Relaxed structures: HfZrO4

The crystal structure of HfZrO4 was changed from I41/a to P21/c or Cmmm. The composition was held, and the atoms and the lattice relaxed within each structure's symmetry.

HfZrO4 (I41/a), relaxed in MS2 (VASP):
{"group": "I4_1/a", "origin": 2, "cell": {"a": 5.056, "c": 10.39}, "sites": [["Hf", "4b", 0, 0.25, 0.625], ["O", "16f", 0.2464, 0.4984, 0.7234], ["Zr", "4a", 0, 0.25, 0.125]]}

HfZrO4 (P21/c), relaxed in PBEsol (VASP):
{"group": "P2_1/c", "cell": {"a": 5.807, "b": 4.832, "c": 5.806, "beta": 112.61}, "sites": [["Hf", "2a", 0, 0, 0], ["O", "4e", 0.1504, 0.6968, 0.8446], ["O", "4e", 0.345, 0.1924, 0.1501], ["Zr", "2d", 0.5, 0, 0.5]]}

HfZrO4 (Cmmm), relaxed in PBEsol (VASP):
{"group": "Cmmm", "cell": {"a": 6.827, "b": 6.842, "c": 3.22}, "sites": [["Hf", "2b", 0, 0.5, 0], ["O", "4g", 0.1962, 0, 0], ["O", "4j", 0, 0.307, 0.5], ["Zr", "2d", 0, 0, 0.5]]}

HfZrO4 (Cmmm), relaxed in MS2 (VASP):
{"group": "Cmmm", "cell": {"a": 6.834, "b": 6.85, "c": 3.226}, "sites": [["Hf", "2b", 0, 0.5, 0], ["O", "4g", 0.1966, 0, 0], ["O", "4j", 0, 0.3074, 0.5], ["Zr", "2d", 0, 0, 0.5]]}
